Relaxed structures: H4Pb2CuO4Cl2

Biaxial strain was applied to H4Pb2CuO4Cl2 in the (001) plane. Positive strain is tensile. The atoms and the rest of the lattice relaxed, so that the only stress is the imposed one.

H4Pb2CuO4Cl2 (P4mm), -2% biaxial strain in the (001) plane, spin-polarized, relaxed in PBEsol (VASP):
{"group": "P4mm", "cell": {"a": 5.707, "c": 5.555}, "sites": [["Cl", "1a", 0, 0, 0.4895], ["Cl", "1b", 0.5, 0.5, 0.4045], ["Cu", "1a", 0, 0, 0.0358], ["H", "4d", 0.3067, 0.3067, 0.1193], ["O", "4d", 0.238, 0.238, 0.9717], ["Pb", "2c", 0, 0.5, 0.729]]}

H4Pb2CuO4Cl2 (P4mm), -1% biaxial strain in the (001) plane, spin-polarized, relaxed in PBEsol (VASP):
{"group": "P4mm", "cell": {"a": 5.765, "c": 5.507}, "sites": [["Cl", "1a", 0, 0, 0.491], ["Cl", "1b", 0.5, 0.5, 0.4045], ["Cu", "1a", 0, 0, 0.0335], ["H", "4d", 0.3047, 0.3047, 0.12], ["O", "4d", 0.2367, 0.2367, 0.9709], ["Pb", "2c", 0, 0.5, 0.7296]]}

H4Pb2CuO4Cl2 (P4mm), +1% biaxial strain in the (001) plane, spin-polarized, relaxed in PBEsol (VASP):
{"group": "P4mm", "cell": {"a": 5.881, "c": 5.423}, "sites": [["Cl", "1a", 0, 0, 0.493], ["Cl", "1b", 0.5, 0.5, 0.4038], ["Cu", "1a", 0, 0, 0.0296], ["H", "4d", 0.3006, 0.3006, 0.1211], ["O", "4d", 0.234, 0.234, 0.9696], ["Pb", "2c", 0, 0.5, 0.7314]]}

H4Pb2CuO4Cl2 (P4mm), +2% biaxial strain in the (001) plane, spin-polarized, relaxed in PBEsol (VASP):
{"group": "P4mm", "cell": {"a": 5.939, "c": 5.384}, "sites": [["Cl", "1a", 0, 0, 0.4936], ["Cl", "1b", 0.5, 0.5, 0.4032], ["Cu", "1a", 0, 0, 0.0274], ["H", "4d", 0.2984, 0.2984, 0.1217], ["O", "4d", 0.2327, 0.2327, 0.9689], ["Pb", "2c", 0, 0.5, 0.7327]]}

H4Pb2CuO4Cl2 (P4mm), +2% biaxial strain in the (001) plane, other dimensions held, spin-polarized, relaxed in PBEsol (VASP):
{"group": "P4mm", "cell": {"a": 5.939, "c": 5.464}, "sites": [["Cl", "1a", 0, 0, 0.4932], ["Cl", "1b", 0.5, 0.5, 0.3994], ["Cu", "1a", 0, 0, 0.0282], ["H", "4d", 0.2982, 0.2982, 0.1202], ["O", "4d", 0.2325, 0.2325, 0.9695], ["Pb", "2c", 0, 0.5, 0.7361]]}
